Relaxed structures: Mo3Se2S4

Sheets with different numbers of (001) layers were taken from layered Mo3Se2S4, stacked as in the bulk. Indices refer to the conventional cell of the ordered crystal (P1). On the hexagonal axes of the simpler crystal in which S and Se aren't told apart, (001) is of the type {0001}. Each sheet stands free in vacuum, and its atoms and in-plane lattice relaxed.

A sheet of Mo3Se2S4 (P1), 1 layer, relaxed in PBE+D3(BJ) (VASP):
9
Lattice="5.5284 -0.0017 0 -2.7627 4.7886 0 0 0 16.4426" pbc="T T F"
Se -0.921 1.596 6.489
S 1.843 -0.001 6.662
S 1.844 3.191 6.697
Mo 3.669 -0.001 8.221
Mo 0.93 1.581 8.221
Mo -1.833 3.207 8.221
S -0.921 1.596 9.745
S 1.843 -0.001 9.78
Se 1.844 3.191 9.953

A sheet of Mo3Se2S4 (P1), 2 layers, relaxed in PBE+D3(BJ) (VASP):
18
Lattice="5.5281 -0.0008 0 -2.7618 4.7877 0 0 0 22.5906" pbc="T T F"
Se 4.607 1.589 6.47
S -0.916 4.783 6.643
S 1.844 3.188 6.679
Mo 0.93 1.574 8.199
Mo -1.83 3.202 8.2
Mo 0.907 4.785 8.205
S -0.918 1.595 9.727
S -0.923 4.784 9.761
Se 1.848 3.181 9.926
Se 3.654 0.089 12.665
S -1.866 3.275 12.829
S 0.891 1.676 12.862
Mo -0.019 0.069 14.387
Mo 2.742 1.697 14.388
Mo -0.044 3.274 14.387
S 3.656 0.084 15.911
S -1.869 3.276 15.947
Se 0.892 1.679 16.12
